Relaxed structures: SrZn2F6

One point defect at a time was put into SrZn2F6: Zn vacancy; Cu interstitial. The perfect cell has 36 atoms. Its lattice was held, and the atoms relaxed.

SrZn2F6 (C2/m), relaxed in r2SCAN+D3(BJ)-ATM (our DFT code):
{"group": "C2/m", "cell": {"a": 10.157, "b": 3.999, "c": 7.367, "beta": 119.2}, "sites": [["F", "4i", 0.017, 0, 0.6843], ["F", "4i", 0.1583, 0.5, 0.121], ["F", "4i", 0.2146, 0.5, 0.5852], ["Sr", "2a", 0, 0, 0], ["Zn", "4i", 0.1733, 0, 0.594]]}

SrZn2F6 (C2/m), relaxed in vdW-DF-C09 (SIESTA):
{"group": "C2/m", "cell": {"a": 10.121, "b": 3.97, "c": 7.284, "beta": 119.98}, "sites": [["F", "4i", 0.0149, 0, 0.6842], ["F", "4i", 0.1598, 0.5, 0.1002], ["F", "4i", 0.2186, 0.5, 0.59], ["Sr", "2a", 0, 0, 0], ["Zn", "4i", 0.1756, 0, 0.6023]]}

A neutral Zn vacancy in SrZn2F6 (C2/m), 36-atom cell, spin-polarized, relaxed in r2SCAN (our DFT code):
35
Lattice="0 -8.0206 0 3.6115 -4.0103 -6.4451 6.5768 4.0103 6.4489" pbc="T T T"
F 5.193 -8.021 -3.827
Zn 5.511 -10.089 -3.644
Zn 5.511 -5.952 -3.644
F 5.488 -4.01 -3.478
Zn 3.245 -8.021 -2.693
F 3.866 -6.148 -2.576
F 3.866 -1.873 -2.576
F 1.302 -8.021 -2.227
F 6.512 -6.07 -1.849
F 6.512 -1.951 -1.849
F 3.628 -8.021 -0.735
F 3.204 -4.01 -0.209
Sr 4.715 -5.917 -0.097
Sr 4.715 -2.104 -0.097
Sr 0.683 -4.01 -0.002
F 6.068 -4.01 0.706
F 5.8 0 0.895
F 1.24 -6.205 0.961
F 1.24 -1.815 0.961
F 8.371 0 1.432
F 9.023 -4.01 1.91
F 3.779 -5.938 2.182
F 3.779 -2.083 2.182
Zn 7.056 -4.01 2.391
Zn 6.833 0 2.459
F 6.475 -5.933 2.595
F 6.475 -2.087 2.595
F 5.166 0 3.523
Zn 4.789 -2.023 3.889
Zn 4.789 2.023 3.889
F 5.159 -4.01 4.015
F 7.791 0 4.02
F 5.772 -1.811 5.528
F 5.772 1.811 5.528
Sr 6.571 -4.01 6.319

A neutral Zn vacancy in SrZn2F6 (C2/m), 36-atom cell, spin-polarized, relaxed in PBEsol (our DFT code) (doubtful):
35
Lattice="0 -8.0235 0 3.6542 -4.0118 -6.4038 6.6032 4.0118 6.3788" pbc="T T T"
F 5.225 -8.024 -3.836
Zn 5.561 -10.092 -3.636
Zn 5.561 -5.955 -3.636
F 5.528 -4.012 -3.48
Zn 3.276 -8.024 -2.675
F 3.916 -6.154 -2.546
F 3.916 -1.87 -2.546
F 1.324 -8.024 -2.195
F 6.566 -6.058 -1.852
F 6.566 -1.965 -1.852
F 3.688 -8.024 -0.724
F 3.253 -4.012 -0.215
Sr 4.762 -5.915 -0.109
Sr 4.762 -2.109 -0.109
Sr 0.713 -4.012 -0.02
F 6.117 -4.012 0.666
F 1.225 -6.205 0.939
F 1.225 -1.819 0.939
F 5.809 0 0.851
F 8.41 0 1.354
F 9.07 -4.012 1.872
F 3.796 -5.923 2.144
F 3.796 -2.1 2.144
Zn 7.107 -4.012 2.352
Zn 6.876 0 2.413
F 6.489 -5.919 2.553
F 6.489 -2.104 2.553
F 5.183 0 3.487
Zn 4.809 -2.018 3.847
Zn 4.809 2.018 3.847
F 5.178 -4.012 4.014
F 7.837 0 3.987
F 5.802 -1.809 5.48
F 5.802 1.809 5.48
Sr 6.568 -4.012 6.26

A neutral Zn vacancy in SrZn2F6 (C2/m), 36-atom cell, spin-polarized, relaxed in r2SCAN+D3(BJ)-ATM (our DFT code):
35
Lattice="0 -7.9983 0 3.5984 -3.9992 -6.4283 6.5585 3.9992 6.4352" pbc="T T T"
F 5.177 -7.998 -3.808
Zn 5.49 -10.06 -3.63
Zn 5.49 -5.937 -3.63
F 5.471 -3.999 -3.462
Zn 3.231 -7.998 -2.686
F 3.838 -6.126 -2.57
F 3.838 -1.873 -2.57
F 1.29 -7.998 -2.231
F 6.485 -6.056 -1.835
F 6.485 -1.942 -1.835
F 3.599 -7.998 -0.729
F 3.195 -3.999 -0.204
Sr 4.697 -5.902 -0.094
Sr 4.697 -2.097 -0.094
Sr 0.689 -3.999 -0.007
F 6.062 -3.999 0.688
F 5.776 0 0.891
F 1.252 -6.189 0.953
F 1.252 -1.809 0.953
F 8.356 0 1.423
F 9.006 -3.999 1.898
F 3.773 -5.915 2.183
F 3.773 -2.083 2.183
Zn 7.042 -3.999 2.371
Zn 6.818 0 2.452
F 6.458 -5.915 2.587
F 6.458 -2.084 2.587
F 5.145 0 3.522
Zn 4.775 -2.016 3.886
Zn 4.775 2.016 3.886
F 5.131 -3.999 4.018
F 7.775 0 4.014
F 5.754 -1.804 5.522
F 5.754 1.804 5.522
Sr 6.562 -3.999 6.306

A neutral Zn vacancy in SrZn2F6 (C2/m), 36-atom cell, spin-polarized, relaxed in vdW-DF-C09 (SIESTA):
35
Lattice="0 -7.9394 0 3.6148 -3.9697 -6.3236 6.5065 3.9697 6.2845" pbc="T T T"
F 5.085 -7.939 -3.786
Zn 5.469 -9.998 -3.576
Zn 5.469 -5.881 -3.576
F 5.719 -3.97 -3.164
Zn 3.228 -7.939 -2.664
F 3.765 -6.003 -2.553
F 3.765 -1.936 -2.553
F 1.308 -3.97 -2.267
F 1.3 -7.939 -2.187
F 6.452 -6.246 -1.817
F 6.452 -1.693 -1.817
F 9.224 -5.725 -0.851
F 9.224 -2.214 -0.851
F 3.562 -7.939 -0.693
F 3.158 -3.97 -0.232
Sr 4.712 -5.882 -0.13
Sr 4.712 -2.057 -0.13
Sr 0.635 -3.97 0.041
F 6.096 -3.97 0.523
F 5.859 0 0.734
F 1.266 -6.201 0.885
F 1.266 -1.739 0.885
F 8.486 0 1.475
F 8.93 -3.97 1.77
F 3.73 -5.751 2.079
F 3.73 -2.188 2.079
Zn 6.972 -3.97 2.279
Zn 6.853 0 2.392
F 6.418 -5.897 2.499
F 6.418 -2.043 2.499
F 5.041 0 3.363
Zn 4.705 -1.984 3.787
Zn 4.705 1.984 3.787
F 5.184 -3.97 3.856
Sr 6.45 -3.97 6.115

A neutral Cu interstitial in SrZn2F6 (C2/m), 36-atom cell, relaxed in r2SCAN (our DFT code):
37
Lattice="0 -8.0206 0 3.6115 -4.0103 -6.4451 6.5768 4.0103 6.4489" pbc="T T T"
F 5.026 -4.003 -3.824
Zn 5.507 -9.979 -3.687
Zn 5.55 -6.041 -3.708
F 5.07 -8.008 -3.499
Zn 3.146 -7.994 -2.692
F 3.693 -6.015 -2.69
Zn 3.208 -4.027 -2.726
F 3.69 -1.996 -2.564
F 1.329 -3.85 -2.128
F 6.477 -6.014 -1.897
F 6.426 -2.059 -1.892
F 9.318 -6.202 -0.794
F 3.702 -4.117 -0.805
F 9.269 -1.755 -0.785
F 3.453 -7.933 -0.67
Sr 4.618 -2.044 -0.094
Cu 7.692 -0.849 -0.109
Sr 4.958 -6 0.001
Sr 0.639 0.062 0.107
F 6.043 -3.898 0.695
F 6.064 -0.121 0.653
F 1.433 -2.156 0.803
F 1.301 -5.795 0.887
F 8.859 -3.961 1.916
F 8.936 0.022 1.886
F 3.744 -6.217 2.074
F 3.832 -1.819 2.156
F 6.441 -6.065 2.408
Zn 6.888 -3.979 2.454
Zn 6.966 0.009 2.562
F 6.57 -1.953 2.749
F 5.049 -4.043 3.508
Zn 4.76 1.995 3.787
Zn 4.8 -2.04 3.924
F 5.242 0.039 4.024
F 7.798 -4.146 4.239
Sr 6.593 0.009 6.344

A neutral Cu interstitial in SrZn2F6 (C2/m), 36-atom cell, relaxed in PBEsol (our DFT code):
37
Lattice="0 -8.0235 0 3.6542 -4.0118 -6.4038 6.6032 4.0118 6.3788" pbc="T T T"
F 5.055 -3.998 -3.823
Zn 5.551 -9.982 -3.697
Zn 5.583 -6.041 -3.713
F 5.096 -8.013 -3.514
Zn 3.192 -7.999 -2.657
Zn 3.242 -4.024 -2.685
F 3.752 -6.008 -2.642
F 3.745 -2.004 -2.541
F 1.26 -8.128 -2.156
F 1.355 -3.888 -2.07
F 6.531 -6.013 -1.913
F 6.491 -2.06 -1.91
F 9.346 -6.192 -0.802
F 3.763 -4.099 -0.77
F 9.286 -1.77 -0.772
F 3.583 -7.955 -0.674
Sr 4.723 -2.047 -0.107
Cu 7.742 -0.873 -0.114
Sr 5.011 -5.996 -0.033
Sr 0.562 0.067 0.117
F 6.151 -0.1 0.587
F 6.123 -3.917 0.654
F 1.277 -5.811 0.841
F 1.34 -2.14 0.792
F 8.91 -3.968 1.889
F 8.979 0.034 1.864
F 3.752 -6.19 2.004
F 3.823 -1.847 2.088
F 6.472 -6.074 2.374
Zn 6.941 -3.984 2.431
Zn 7.017 0.01 2.546
F 6.568 -1.947 2.669
F 5.105 -4.047 3.483
Zn 4.771 1.994 3.717
Zn 4.806 -2.039 3.859
F 5.275 0.044 3.98
Sr 6.593 0.001 6.286

A neutral Cu interstitial in SrZn2F6 (C2/m), 36-atom cell, relaxed in r2SCAN+D3(BJ)-ATM (our DFT code):
37
Lattice="0 -7.9983 0 3.5984 -3.9992 -6.4283 6.5585 3.9992 6.4352" pbc="T T T"
F 5.014 -3.996 -3.807
Zn 5.494 -9.953 -3.669
Zn 5.544 -6.024 -3.691
F 5.055 -7.984 -3.493
Zn 3.126 -7.972 -2.692
F 3.679 -6 -2.682
Zn 3.192 -4.018 -2.724
F 3.672 -1.988 -2.56
F 1.318 -3.808 -2.139
F 6.459 -6.004 -1.876
F 6.398 -2.052 -1.87
F 9.307 -6.187 -0.779
F 3.655 -4.113 -0.794
F 9.251 -1.748 -0.768
F 3.408 -7.905 -0.662
Sr 4.567 -2.038 -0.091
Cu 7.663 -0.847 -0.105
Sr 4.928 -5.983 0.005
Sr 0.66 0.06 0.103
F 6.022 -0.13 0.647
F 6.008 -3.877 0.683
F 1.481 -2.153 0.789
F 1.324 -5.778 0.881
F 8.832 -3.941 1.9
F 8.918 0.018 1.871
F 3.739 -6.225 2.083
F 3.836 -1.791 2.168
F 6.419 -6.045 2.384
Zn 6.862 -3.968 2.435
Zn 6.944 0.011 2.541
F 6.567 -1.948 2.757
F 5.023 -4.033 3.496
Zn 4.749 1.988 3.793
Zn 4.795 -2.034 3.931
F 5.229 0.039 4.031
F 7.764 -4.156 4.218
Sr 6.598 0.011 6.331

A neutral Cu interstitial in SrZn2F6 (C2/m), 36-atom cell, relaxed in vdW-DF-C09 (SIESTA):
37
Lattice="0 -7.9394 0 3.6148 -3.9697 -6.3236 6.5065 3.9697 6.2845" pbc="T T T"
F 4.97 -7.912 -3.702
F 4.982 -3.98 -3.74
Zn 5.557 -9.876 -3.632
Zn 5.628 -5.973 -3.614
Zn 3.052 -7.902 -2.731
Zn 3.121 -3.998 -2.72
F 3.71 -5.962 -2.635
F 3.685 -1.956 -2.615
F 1.303 -3.407 -2.159
F 6.445 -6.169 -1.776
F 6.339 -1.941 -1.788
F 3.3 -7.813 -0.692
F 3.454 -4.108 -0.74
F 9.303 -1.756 -0.694
F 9.27 -6.138 -0.587
Cu 7.602 -0.87 -0.151
Sr 4.357 -2.005 -0.106
Sr 4.818 -5.935 0.015
Sr 0.24 -3.96 -0.047
Sr 0.72 0.038 0.082
F 5.926 -3.772 0.512
F 5.899 -0.194 0.62
F 1.605 -5.788 0.714
F 1.767 -2.096 0.671
F 8.746 -3.749 1.714
F 8.82 -0.089 1.723
F 3.76 -6.503 2.121
F 6.327 -5.965 2.168
F 3.907 -1.562 2.22
Zn 6.781 -3.904 2.271
Zn 6.828 0.019 2.462
F 6.709 -1.95 2.962
F 4.852 -3.988 3.254
Zn 4.759 1.974 3.775
F 7.66 -4.359 4.037
Zn 4.796 -2.039 3.976
F 5.257 0.021 4.081
